Relaxed structures: B5P2AsSb2

The As and Sb atoms of B5P2AsSb2 were arranged in different patterns on the sites that they share. All patterns used one cell of 20 atoms with 6 of these sites, and the atoms and the lattice relaxed.

B5P2AsSb2 (C2), relaxed in HSE06:
{"group": "C2", "cell": {"a": 10.821, "b": 4.849, "c": 7.65, "beta": 134.92}, "sites": [["As", "2a", 0, 0.9455, 0], ["B", "2b", 0, 0.2574, 0.5], ["B", "4c", 0.0766, 0.6877, 0.2764], ["B", "4c", 0.1968, 0.1839, 0.0756], ["P", "4c", 0.1061, 0.4508, 0.8074], ["Sb", "4c", 0.1985, 0.9511, 0.6042]]}

B5P2AsSb2 (C2), relaxed in PBEsol:
{"group": "C2", "cell": {"a": 10.809, "b": 4.845, "c": 7.641, "beta": 134.91}, "sites": [["As", "2a", 0, 0.9459, 0], ["B", "2b", 0, 0.259, 0.5], ["B", "4c", 0.076, 0.6875, 0.2758], ["B", "4c", 0.1966, 0.1834, 0.0748], ["P", "4c", 0.1063, 0.4507, 0.8077], ["Sb", "4c", 0.1984, 0.9509, 0.6044]]}

B5P2AsSb2 (P1), P1 order with 67% unlike pairs, relaxed in HSE06:
20
Lattice="5.4373 -2.4258 0.0155 0.0155 2.4258 5.3904 -5.4355 -7.2735 -0.0173" pbc="T T T"
B -0.086 -6.005 0.02
B -0.087 -1.155 0.021
As -1.572 -4.607 0.547
As 3.865 -2.183 0.563
B -3.316 -5.586 1.083
B 2.12 -3.163 1.1
P 0.499 -7.036 1.615
P 0.499 -2.186 1.616
B -0.918 -3.475 2.174
B 4.518 -1.052 2.191
Sb -2.692 -7.024 2.668
Sb 2.745 -4.6 2.684
B 0.911 -5.824 3.126
B 0.91 -0.974 3.126
P -0.515 -4.631 3.763
P -0.516 0.219 3.764
B -1.992 -5.764 4.356
B -1.993 -0.915 4.357
Sb -3.83 -4.6 4.852
Sb 1.606 -2.176 4.869

B5P2AsSb2 (P1), P1 order with 67% unlike pairs, relaxed in PBEsol:
20
Lattice="5.4328 -2.4239 0.0156 0.0156 2.4239 5.3843 -5.4309 -7.2673 -0.0176" pbc="T T T"
B -0.089 -6.005 0.02
B -0.09 -1.159 0.021
As -1.568 -4.603 0.547
As 3.864 -2.181 0.563
B -3.315 -5.575 1.082
B 2.117 -3.154 1.099
P 0.497 -7.03 1.613
P 0.496 -2.184 1.614
B -0.912 -3.475 2.173
B 4.519 -1.053 2.19
Sb -2.688 -7.019 2.664
Sb 2.743 -4.597 2.681
B 0.906 -5.819 3.119
B 0.905 -0.973 3.12
P -0.514 -4.626 3.759
P -0.515 0.22 3.76
B -1.986 -5.758 4.352
B -1.987 -0.912 4.353
Sb -3.828 -4.597 4.847
Sb 1.603 -2.175 4.864

B5P2AsSb2 (P1), P1 order with 67% unlike pairs, relaxed in r2SCAN:
20
Lattice="5.4571 -2.4347 0.0156 0.0156 2.4347 5.4094 -5.455 -7.2994 -0.0177" pbc="T T T"
B -0.085 -6.027 0.02
B -0.087 -1.16 0.021
As -1.578 -4.623 0.549
As 3.878 -2.191 0.566
B -3.329 -5.605 1.087
B 2.127 -3.172 1.104
P 0.502 -7.061 1.62
P 0.501 -2.194 1.621
B -0.921 -3.488 2.182
B 4.535 -1.056 2.198
Sb -2.701 -7.048 2.677
Sb 2.755 -4.616 2.694
B 0.912 -5.845 3.136
B 0.911 -0.978 3.137
P -0.517 -4.649 3.777
P -0.518 0.219 3.778
B -1.997 -5.784 4.371
B -1.998 -0.917 4.372
Sb -3.843 -4.616 4.869
Sb 1.613 -2.184 4.886

B5P2AsSb2 (P1), P1 order with 56% unlike pairs, relaxed in PBEsol:
20
Lattice="5.4261 -2.4233 0.0068 0.0066 2.4229 5.4 -5.4253 -7.268 -0.007" pbc="T T T"
B -0.003 -1.234 0.02
Sb 3.823 -2.187 0.535
Sb -1.57 -4.596 0.561
B 1.986 -3.328 1.015
B -3.37 -5.762 1.22
P 0.513 -7.04 1.644
P 0.535 -2.197 1.642
B -0.99 -8.181 2.277
B -0.881 -3.37 2.29
As -2.707 -7.018 2.728
Sb 2.701 -4.584 2.689
B 0.908 -5.825 3.138
B 1.005 -0.967 3.182
P -0.485 -4.613 3.749
P -0.513 0.246 3.771
B -2.029 -5.721 4.193
B 3.312 -3.186 4.302
As 1.579 -2.165 4.823
Sb -3.834 -4.624 4.858
B 0.095 -3.599 5.36

B5P2AsSb2 (P1), P1 order with 56% unlike pairs, relaxed in r2SCAN:
20
Lattice="5.4508 -2.4338 0.0071 0.007 2.4337 5.4244 -5.4504 -7.3008 -0.0072" pbc="T T T"
B -0.003 -1.235 0.02
Sb 3.839 -2.196 0.537
Sb -1.581 -4.617 0.563
B 1.999 -3.343 1.022
B -3.385 -5.788 1.223
P 0.537 -2.21 1.646
P 0.517 -7.071 1.653
B -0.996 -8.219 2.284
B -0.887 -3.388 2.296
As -2.719 -7.046 2.739
Sb 2.714 -4.603 2.702
B 0.915 -5.85 3.155
B 1.01 -0.973 3.2
P -0.488 -4.635 3.765
P -0.518 0.248 3.792
B -2.039 -5.748 4.214
B 3.326 -3.204 4.321
As 1.59 -2.174 4.846
Sb -3.849 -4.645 4.88
B 0.092 -3.611 5.384

B5P2AsSb2 (P1), P1 order with 44% unlike pairs, relaxed in HSE06:
20
Lattice="5.4372 -2.4253 0.0148 0.0151 2.4261 5.3942 -5.4401 -7.2824 -0.0133" pbc="T T T"
B 0.021 -1.238 0.022
As -1.585 -4.579 0.533
Sb 3.853 -2.206 0.554
B 2.003 -3.336 1.037
B -3.316 -5.6 1.083
P 0.518 -7.004 1.617
P 0.507 -2.25 1.631
B -0.944 -3.456 2.175
B -0.871 -8.282 2.27
Sb -2.702 -7.028 2.695
Sb 2.716 -4.608 2.701
B 0.896 -5.811 3.136
B 0.944 -1.073 3.211
P -0.504 -4.585 3.74
P -0.494 0.189 3.803
B -2.004 -5.663 4.285
B 3.342 -3.27 4.384
Sb -3.838 -4.588 4.844
As 1.585 -2.201 4.863
B -0.005 -3.506 5.373

B5P2AsSb2 (P1), P1 order with 44% unlike pairs, relaxed in PBEsol:
20
Lattice="5.4325 -2.4232 0.0148 0.0152 2.4241 5.3883 -5.4357 -7.2766 -0.0132" pbc="T T T"
B 0.022 -1.244 0.022
As -1.581 -4.575 0.532
Sb 3.851 -2.206 0.554
B 1.998 -3.332 1.034
B -3.314 -5.589 1.082
P 0.516 -6.997 1.613
P 0.506 -2.248 1.631
B -0.94 -3.455 2.174
B -0.865 -8.276 2.271
Sb -2.701 -7.024 2.692
Sb 2.714 -4.605 2.699
B 0.89 -5.805 3.129
B 0.939 -1.075 3.206
P -0.503 -4.579 3.736
P -0.492 0.187 3.799
B -2.001 -5.655 4.28
B 3.342 -3.263 4.381
Sb -3.838 -4.583 4.84
As 1.582 -2.201 4.858
B -0.006 -3.507 5.366

B5P2AsSb2 (P1), P1 order with 44% unlike pairs, relaxed in r2SCAN:
20
Lattice="5.4571 -2.4341 0.015 0.0153 2.4349 5.4132 -5.4599 -7.3086 -0.0136" pbc="T T T"
B 0.021 -1.245 0.022
As -1.591 -4.595 0.536
Sb 3.867 -2.214 0.556
B 2.009 -3.347 1.041
B -3.329 -5.619 1.087
P 0.521 -7.029 1.623
P 0.508 -2.26 1.636
B -0.946 -3.469 2.183
B -0.872 -8.312 2.278
Sb -2.711 -7.052 2.705
Sb 2.725 -4.625 2.71
B 0.898 -5.832 3.146
B 0.946 -1.078 3.223
P -0.506 -4.603 3.752
P -0.496 0.189 3.818
B -2.009 -5.682 4.299
B 3.356 -3.281 4.399
Sb -3.851 -4.604 4.861
As 1.591 -2.209 4.881
B -0.005 -3.52 5.391
